Trigonal ZrMoSe2Te2 from first principles

ZrMoSe2Te2 was built from WMoSe2Te2 (P3m1; itself made from WSe2 by substitution) by replacing W by Zr.

How was it computed?
Structure relaxed by PBE+D3(BJ) in the program VASP.

Computing times, on virtual CPUs of a shared server
Method | k-points | One run
PBE+D3(BJ) (VASP) | 14×14×3 | 2.4 min on 2 CPUs
One run is the wall time to compute the 6-atom cell from scratch, at fixed geometry with those k-points, plus any analysis of its bands, orbitals and charges, which differs between methods.

The density of states is a broadened average over interpolated bands, and can be 20% or more from the value at the Fermi level itself.

Where are the atoms?
Trigonal, P3m1 (No. 156), with a = 3.528 Å, c = 13.336 Å
Se 1a (0, 0, 0.6128), 1b (1/3, 2/3, 0.1272)
Mo 1a (0, 0, 0.2448)
Te 1a (0, 0, 0.8949), 1b (1/3, 2/3, 0.3817)
Zr 1b (1/3, 2/3, 0.7386)

What does the calculation predict?
Property | PBE+D3(BJ)
Formation energy (eV/atom) | −0.667
Volume per atom (Å³) | 23.96
Density of states at E_F (states/eV per atom) | 0.46

It has no band gap in PBE+D3(BJ), and the states at the Fermi level are mainly Zr d and Te p.